Computed properties of Ca2LaS3 (P-3m1)

This crystal was derived from Ca2LaTe3 (P-3m1) by replacing Te by S.

How was it computed?
We optimised the atoms and lattice with plane-wave r2SCAN in our DFT code, keeping the symmetry. For comparison we relaxed it with the hybrid HSE06 (our DFT code).

Computing times, on virtual CPUs of a shared AMD EPYC server
Method | k-points | One run
r2SCAN (our DFT code) | 11×11×4 | 37 s on 1 CPU
r2SCAN+SOC (our DFT code) | 11×11×4 | 60 s on 1 CPU
r2SCAN-L (VASP) | 11×11×4 | not given
HSE06 (our DFT code) | 9×9×3 | 33 s on 4 CPUs
HSEsol (our DFT code) | 9×9×3 | 36 s on 4 CPUs
One run is the wall time to compute the 6-atom cell from scratch, at fixed geometry with those k-points, plus any analysis of its bands, orbitals and charges, which differs between methods.

The formation energy's elemental references include the S8 molecule. The plasma energy is the unscreened one, from the bands' slopes on the Fermi surface, which was sampled on a fine grid of its own, and not on the k-mesh. It is not the plasmon's energy, which is shifted by transitions between bands. Among metals that have been measured, Drude fits to optical data mostly come within 10% of such values for simple and noble metals. They are up to about 40% lower for transition metals and their compounds, and lower still for strongly correlated ones. The mean over directions is a root mean square, and can be far from the value in any one direction: here the values in the basal plane and along c differ by a factor of up to 2.9. The resistivity is only the part that phonons cause in a perfect, ordered crystal, by the Boltzmann equation with harmonic phonons and no thermal expansion. In tests, half of 74 compounds measured 1.1 to 2 times r2SCAN's value, or 1.2 to 2.1 times PBEsol's, in part from their defects. A quarter measured more, carbides often several times as much, and a few about a third less than was computed. The mean over directions is the inverse of the mean conductivity, and is near a polycrystal's value. HSE06 tends to make a metal's bands too wide and its moments too large, so a GGA is often nearer to measurement.

Where are the atoms?
The crystal is trigonal (P-3m1). Its primitive cell in POSCAR format:
Ca2LaS3
1.0
4.0527 0 0
-2.0263 3.5097 0
0 0 10.0798
Ca S La
2 3 1
Direct
0.3333 0.6667 0.3391
0.6667 0.3333 0.6609
0 0 0.5
0.3333 0.6667 0.8226
0.6667 0.3333 0.1774
0 0 0

What does the calculation predict?
Property | Method and value
Formation energy (eV/atom) | r2SCAN gives −2.433, HSE06 gives −2.298
Volume per atom (Å³) | r2SCAN gives 23.90, HSE06 gives 23.78
Resistivity from phonons at 300 K (mean over directions), in μΩ cm | r2SCAN gives 59.2
Drude plasma energy (mean over directions), in eV | r2SCAN gives 3.00

It has no band gap in r2SCAN. It has none in HSE06 or HSEsol either.

What is known of its stability?
At 0 K, r2SCAN finds no imaginary vibration in a supercell of 192 atoms.